Relaxed structures: CoNi2Cu2

Films of CoNi2Cu2 with (110) faces were cut to different thicknesses. Each has the bulk's composition, and bare surfaces. Indices refer to the conventional cell of the ordered crystal (I4/mmm). The in-plane lattice was held at the bulk's, and all atoms relaxed.

CoNi2Cu2 (I4/mmm), spin-polarized, relaxed in PBEsol (VASP):
{"group": "I4/mmm", "cell": {"a": 2.449, "c": 17.948}, "sites": [["Co", "2a", 0, 0, 0], ["Cu", "4e", 0, 0, 0.3982], ["Ni", "4e", 0, 0, 0.2026]]}

The (110) surface of CoNi2Cu2 (I4/mmm), 3.5 Å film, spin-polarized, relaxed in PBEsol (VASP):
10
Lattice="3.4632 0 0 -1.7316 8.9741 0 0 0 14.7316" pbc="T T F"
Cu 0 1.862 6.486
Cu 1.732 7.112 6.486
Ni 1.732 3.643 6.564
Ni 0 5.331 6.564
Co 1.732 0 6.668
Co 0 0 8.064
Cu 1.732 1.862 8.246
Ni 0 3.643 8.168
Ni 1.732 5.331 8.168
Cu 0 7.112 8.246

The (110) surface of CoNi2Cu2 (I4/mmm), 5.2 Å film, spin-polarized, relaxed in PBEsol (VASP):
15
Lattice="3.4632 0 0 -1.7316 8.9741 0 0 0 16.4632" pbc="T T F"
Cu 0 1.831 6.486
Ni 1.732 3.642 6.543
Ni 0 5.332 6.543
Cu 1.732 7.143 6.486
Co 1.732 0 6.645
Co 0 0 8.232
Cu 1.732 1.869 8.232
Ni 0 3.633 8.232
Ni 1.732 5.341 8.232
Cu 0 7.105 8.232
Co 1.732 0 9.818
Ni 1.732 3.642 9.92
Ni 0 5.332 9.92
Cu 0 1.831 9.977
Cu 1.732 7.143 9.977

The (110) surface of CoNi2Cu2 (I4/mmm), 6.9 Å film, spin-polarized, relaxed in PBEsol (VASP):
20
Lattice="3.4632 0 0 -1.7316 8.9741 0 0 0 18.1947" pbc="T T F"
Cu 0 1.844 6.478
Cu 1.732 7.13 6.478
Co 1.732 0 6.638
Ni 1.732 3.642 6.561
Ni 0 5.332 6.561
Co 0 0 8.154
Cu 1.732 1.834 8.233
Ni 0 3.632 8.216
Ni 1.732 5.342 8.216
Cu 0 7.141 8.233
Co 1.732 0 10.041
Cu 0 1.834 9.961
Ni 1.732 3.632 9.979
Ni 0 5.342 9.979
Cu 1.732 7.141 9.961
Co 0 0 11.557
Ni 0 3.642 11.633
Ni 1.732 5.332 11.633
Cu 1.732 1.844 11.717
Cu 0 7.13 11.717
